Monoclinic NbCr3O8 from first principles

NbCr3O8 was built from WCr3O8 (Pm; itself made from CrO2 by substitution) by replacing W by Nb.

Method
PBE: plane-wave DFT, gave the structure
PET-OMat-S: machine-learned potential, relaxed for itself
r2SCAN+rVV10: meta-GGA DFT, at the PBE geometry

Computing times, on virtual CPUs of a shared Intel Xeon (Granite Rapids) server
Method | k-points | One run
PBE | 7×11×3 | 2.2 min on 4 CPUs
r2SCAN+rVV10 | 7×11×3 | 4 min on 2 CPUs
PET-OMat-S | n/a | under 1 s on 1 CPU
One run is the wall time to compute the 12-atom cell from scratch, at fixed geometry with those k-points, plus any analysis of its bands, orbitals and charges, which differs between methods.

The density of states is a broadened average over interpolated bands, and can be 20% or more from the value at the Fermi level itself. PBE often misses the gap of magnetic compounds like this one. Bulk NbCr3O8 was computed with parallel spins. At its relaxed geometry under PBE, the lower of two antiparallel starts ends about 130 meV per magnetic atom higher, and no other order was tried.

Structure
The crystal is monoclinic, Pm (No. 6), with a = 4.816 Å, b = 2.997 Å, c = 9.477 Å, β = 90.5°. Its sites are O 1a (0.326, 0, 0.276), 1a (0.184, 0, 0.777), 1b (0.677, 1/2, 0.722), 1b (0.827, 1/2, 0.230), 1a (0.696, 0, 0.460), 1a (0.789, 0, 0.968), 1b (0.308, 1/2, 0.527), 1b (0.192, 1/2, 0.046); Cr 1a (0.473, 0, 0.622), 1a (0.032, 0, 0.152), 1b (0.531, 1/2, 0.358); Nb 1b (0.966, 1/2, 0.863).

Properties
Formation energy (eV/atom): PBE gives −2.079
Spin moment per atom (μB): PBE gives 0.58, r2SCAN+rVV10 gives 0.58
Volume per atom (Å³): PBE gives 11.40, PET-OMat-S gives 11.77
Density of states within 0.4 eV of E_F (states/eV per atom): PBE gives 0.31, r2SCAN+rVV10 gives 0.26

It has no band gap in PBE, and the states at the Fermi level are mainly Cr d and O p.

Stability
At 0 K, PET-OMat-S finds it unstable, with imaginary vibration at the zone centre (down to 31i cm⁻¹).